Ba4Pt4Zn3Cd (Imm2)

Ba4Pt4Zn3Cd was derived from BaPtZn (P63/mmc) by replacing 25% of the Zn by Cd in an ordered pattern.

Method
Our DFT code relaxed the cell in r2SCAN, with our DFT code's soft PAW datasets, plane waves to 500 eV, Gaussian smearing of 0.1 eV. A copy was also relaxed with PBEsol (our DFT code), the machine-learned potential PET-MAD-S 1.6 and BEEF-vdW (VASP).

Computing times, on virtual CPUs of a shared AMD EPYC server
Method | k-points | One run
r2SCAN (our DFT code) | 10×10×10 | 5.4 min on 4 CPUs
PBEsol (our DFT code) | 10×10×10 | 5.3 min on 2 CPUs
BEEF-vdW (VASP) | 10×10×10 | not given
PET-MAD-S 1.6 | n/a | under 1 s on 1 CPU
One run is the wall time to compute the 12-atom cell from scratch, at fixed geometry with those k-points, plus any analysis of its bands, orbitals and charges, which differs between methods.

BEEF-vdW is a GGA with nonlocal correlation for dispersion forces, fitted with surface chemistry in mind. The density of states is a broadened average over interpolated bands, and can be 20% or more from the value at the Fermi level itself.

Properties
Property | Method and value
Formation energy (eV/atom) | r2SCAN gives −0.715, PBEsol gives −0.584, PET-MAD-S 1.6 gives −0.737, BEEF-vdW gives −0.711
Volume per atom (Å³) | r2SCAN gives 26.78, PBEsol gives 25.71, PET-MAD-S 1.6 gives 26.54, BEEF-vdW gives 27.99
Bulk modulus (GPa) | PET-MAD-S 1.6 gives 55
Density of states within 0.4 eV of E_F (states/eV per atom) | r2SCAN gives 0.43, PBEsol gives 0.45, BEEF-vdW gives 0.44

It has no band gap in r2SCAN.

Stability
At 0 K, r2SCAN finds no imaginary vibration at the zone centre. Its r2SCAN energy of mixing from BaPtZn and BaPtCd in the P63/mmc structure is +5 meV/atom.

Structure
data_Ba4Pt4Zn3Cd
_symmetry_space_group_name_H-M 'Imm2'
_symmetry_Int_Tables_number 44
_cell_length_a 4.487
_cell_length_b 18.197
_cell_length_c 7.871
_cell_angle_alpha 90
_cell_angle_beta 90
_cell_angle_gamma 90
loop_
_atom_site_label
_atom_site_fract_x
_atom_site_fract_y
_atom_site_fract_z
Cd1 0.5 0 0.1633
Zn1 0 0 0.6738
Zn2 0 0.2483 0.3318
Ba1 0 0.3744 0.0037
Ba2 0 0.1288 0.9944
Pt1 0 0.2517 0.6639
Pt2 0 0 0.3564
Pt3 0 0.5 0.3188